Relaxed structures: Sc5AlN6

In Sc5AlN6, every Sc atom was replaced by Ga, Y or In. Each began in the structure of Sc5AlN6, and the atoms and the lattice relaxed within its symmetry.

Sc5AlN6 (Cmmm), relaxed in r2SCAN:
{"group": "Cmmm", "cell": {"a": 4.455, "b": 13.241, "c": 4.453}, "sites": [["Al", "2a", 0, 0, 0], ["N", "2b", 0, 0.5, 0], ["N", "2d", 0, 0, 0.5], ["N", "4i", 0, 0.1584, 0], ["N", "4j", 0, 0.3332, 0.5], ["Sc", "2c", 0, 0.5, 0.5], ["Sc", "4i", 0, 0.3355, 0], ["Sc", "4j", 0, 0.1642, 0.5]]}

Sc5AlN6 (Cmmm), relaxed in r2SCAN+D3(BJ)-ATM:
{"group": "Cmmm", "cell": {"a": 4.443, "b": 13.209, "c": 4.442}, "sites": [["Al", "2a", 0, 0, 0], ["N", "2b", 0, 0.5, 0], ["N", "2d", 0, 0, 0.5], ["N", "4i", 0, 0.1585, 0], ["N", "4j", 0, 0.3331, 0.5], ["Sc", "2c", 0, 0.5, 0.5], ["Sc", "4i", 0, 0.3354, 0], ["Sc", "4j", 0, 0.1642, 0.5]]}

Ga5AlN6 (Cmmm), relaxed in PBEsol:
{"group": "Cmmm", "cell": {"a": 4.192, "b": 12.59, "c": 4.192}, "sites": [["Al", "2a", 0, 0, 0], ["Ga", "2c", 0, 0.5, 0.5], ["Ga", "4i", 0, 0.3332, 0], ["Ga", "4j", 0, 0.1659, 0.5], ["N", "2b", 0, 0.5, 0], ["N", "2d", 0, 0, 0.5], ["N", "4i", 0, 0.163, 0], ["N", "4j", 0, 0.3326, 0.5]]}

Ga5AlN6 (Cmmm), relaxed in r2SCAN+D3(BJ)-ATM:
{"group": "Cmmm", "cell": {"a": 4.18, "b": 12.55, "c": 4.179}, "sites": [["Al", "2a", 0, 0, 0], ["Ga", "2c", 0, 0.5, 0.5], ["Ga", "4i", 0, 0.3333, 0], ["Ga", "4j", 0, 0.1659, 0.5], ["N", "2b", 0, 0.5, 0], ["N", "2d", 0, 0, 0.5], ["N", "4i", 0, 0.1629, 0], ["N", "4j", 0, 0.3326, 0.5]]}

Ga5AlN6 (Cmmm), relaxed in HSE06:
{"group": "Cmmm", "cell": {"a": 4.181, "b": 12.555, "c": 4.181}, "sites": [["Al", "2a", 0, 0, 0], ["Ga", "2c", 0, 0.5, 0.5], ["Ga", "4i", 0, 0.3334, 0], ["Ga", "4j", 0, 0.1658, 0.5], ["N", "2b", 0, 0.5, 0], ["N", "2d", 0, 0, 0.5], ["N", "4i", 0, 0.163, 0], ["N", "4j", 0, 0.3326, 0.5]]}

Y5AlN6 (Cmmm), unstable to distortion according to a learned potential, relaxed in r2SCAN:
{"group": "Cmmm", "cell": {"a": 4.836, "b": 14.242, "c": 4.832}, "sites": [["Al", "2a", 0, 0, 0], ["N", "2b", 0, 0.5, 0], ["N", "2d", 0, 0, 0.5], ["N", "4i", 0, 0.1484, 0], ["N", "4j", 0, 0.3325, 0.5], ["Y", "2c", 0, 0.5, 0.5], ["Y", "4i", 0, 0.3391, 0], ["Y", "4j", 0, 0.162, 0.5]]}

Y5AlN6 (Cmmm), unstable to distortion according to a learned potential, relaxed in PBEsol:
{"group": "Cmmm", "cell": {"a": 4.799, "b": 14.155, "c": 4.797}, "sites": [["Al", "2a", 0, 0, 0], ["N", "2b", 0, 0.5, 0], ["N", "2d", 0, 0, 0.5], ["N", "4i", 0, 0.1507, 0], ["N", "4j", 0, 0.3326, 0.5], ["Y", "2c", 0, 0.5, 0.5], ["Y", "4i", 0, 0.338, 0], ["Y", "4j", 0, 0.1625, 0.5]]}

Y5AlN6 (Cmmm), unstable to distortion according to a learned potential, relaxed in r2SCAN+D3(BJ)-ATM:
{"group": "Cmmm", "cell": {"a": 4.824, "b": 14.209, "c": 4.82}, "sites": [["Al", "2a", 0, 0, 0], ["N", "2b", 0, 0.5, 0], ["N", "2d", 0, 0, 0.5], ["N", "4i", 0, 0.1486, 0], ["N", "4j", 0, 0.3324, 0.5], ["Y", "2c", 0, 0.5, 0.5], ["Y", "4i", 0, 0.3388, 0], ["Y", "4j", 0, 0.1621, 0.5]]}

Y5AlN6 (Cmmm), unstable to distortion according to a learned potential, relaxed in HSE06:
{"group": "Cmmm", "cell": {"a": 4.82, "b": 14.206, "c": 4.817}, "sites": [["Al", "2a", 0, 0, 0], ["N", "2b", 0, 0.5, 0], ["N", "2d", 0, 0, 0.5], ["N", "4i", 0, 0.1488, 0], ["N", "4j", 0, 0.3326, 0.5], ["Y", "2c", 0, 0.5, 0.5], ["Y", "4i", 0, 0.3392, 0], ["Y", "4j", 0, 0.1619, 0.5]]}

In5AlN6 (Cmmm), unstable to distortion according to a learned potential, relaxed in r2SCAN:
{"group": "Cmmm", "cell": {"a": 4.582, "b": 13.743, "c": 4.576}, "sites": [["Al", "2a", 0, 0, 0], ["In", "2c", 0, 0.5, 0.5], ["In", "4i", 0, 0.3362, 0], ["In", "4j", 0, 0.1637, 0.5], ["N", "2b", 0, 0.5, 0], ["N", "2d", 0, 0, 0.5], ["N", "4i", 0, 0.1506, 0], ["N", "4j", 0, 0.3304, 0.5]]}

In5AlN6 (Cmmm), unstable to distortion according to a learned potential, relaxed in PBEsol:
{"group": "Cmmm", "cell": {"a": 4.574, "b": 13.73, "c": 4.57}, "sites": [["Al", "2a", 0, 0, 0], ["In", "2c", 0, 0.5, 0.5], ["In", "4i", 0, 0.3358, 0], ["In", "4j", 0, 0.1637, 0.5], ["N", "2b", 0, 0.5, 0], ["N", "2d", 0, 0, 0.5], ["N", "4i", 0, 0.1508, 0], ["N", "4j", 0, 0.3304, 0.5]]}

In5AlN6 (Cmmm), unstable to distortion according to a learned potential, relaxed in r2SCAN+D3(BJ)-ATM:
{"group": "Cmmm", "cell": {"a": 4.571, "b": 13.703, "c": 4.565}, "sites": [["Al", "2a", 0, 0, 0], ["In", "2c", 0, 0.5, 0.5], ["In", "4i", 0, 0.3359, 0], ["In", "4j", 0, 0.1637, 0.5], ["N", "2b", 0, 0.5, 0], ["N", "2d", 0, 0, 0.5], ["N", "4i", 0, 0.1508, 0], ["N", "4j", 0, 0.3304, 0.5]]}

In5AlN6 (Cmmm), unstable to distortion according to a learned potential, relaxed in HSE06:
{"group": "Cmmm", "cell": {"a": 4.566, "b": 13.699, "c": 4.56}, "sites": [["Al", "2a", 0, 0, 0], ["In", "2c", 0, 0.5, 0.5], ["In", "4i", 0, 0.3363, 0], ["In", "4j", 0, 0.1637, 0.5], ["N", "2b", 0, 0.5, 0], ["N", "2d", 0, 0, 0.5], ["N", "4i", 0, 0.151, 0], ["N", "4j", 0, 0.3304, 0.5]]}

Y5AlN6 (Cmmm), held on the lattice of Sc5AlN6, relaxed in r2SCAN:
{"group": "Cmmm", "cell": {"a": 4.455, "b": 13.241, "c": 4.453}, "sites": [["Al", "2a", 0, 0, 0], ["N", "2b", 0, 0.5, 0], ["N", "2d", 0, 0, 0.5], ["N", "4i", 0, 0.1487, 0], ["N", "4j", 0, 0.3307, 0.5], ["Y", "2c", 0, 0.5, 0.5], ["Y", "4i", 0, 0.3338, 0], ["Y", "4j", 0, 0.1628, 0.5]]}

Y5AlN6 (Cmmm), held on the lattice of Sc5AlN6, relaxed in PBEsol:
{"group": "Cmmm", "cell": {"a": 4.426, "b": 13.173, "c": 4.425}, "sites": [["Al", "2a", 0, 0, 0], ["N", "2b", 0, 0.5, 0], ["N", "2d", 0, 0, 0.5], ["N", "4i", 0, 0.1498, 0], ["N", "4j", 0, 0.3311, 0.5], ["Y", "2c", 0, 0.5, 0.5], ["Y", "4i", 0, 0.3333, 0], ["Y", "4j", 0, 0.1632, 0.5]]}

Y5AlN6 (Cmmm), held on the lattice of Sc5AlN6, relaxed in r2SCAN+D3(BJ)-ATM:
{"group": "Cmmm", "cell": {"a": 4.443, "b": 13.209, "c": 4.442}, "sites": [["Al", "2a", 0, 0, 0], ["N", "2b", 0, 0.5, 0], ["N", "2d", 0, 0, 0.5], ["N", "4i", 0, 0.1486, 0], ["N", "4j", 0, 0.3307, 0.5], ["Y", "2c", 0, 0.5, 0.5], ["Y", "4i", 0, 0.3336, 0], ["Y", "4j", 0, 0.1628, 0.5]]}

Y5AlN6 (Cmmm), held on the lattice of Sc5AlN6, relaxed in HSE06:
{"group": "Cmmm", "cell": {"a": 4.444, "b": 13.216, "c": 4.443}, "sites": [["Al", "2a", 0, 0, 0], ["N", "2b", 0, 0.5, 0], ["N", "2d", 0, 0, 0.5], ["N", "4i", 0, 0.1495, 0], ["N", "4j", 0, 0.3307, 0.5], ["Y", "2c", 0, 0.5, 0.5], ["Y", "4i", 0, 0.334, 0], ["Y", "4j", 0, 0.1628, 0.5]]}
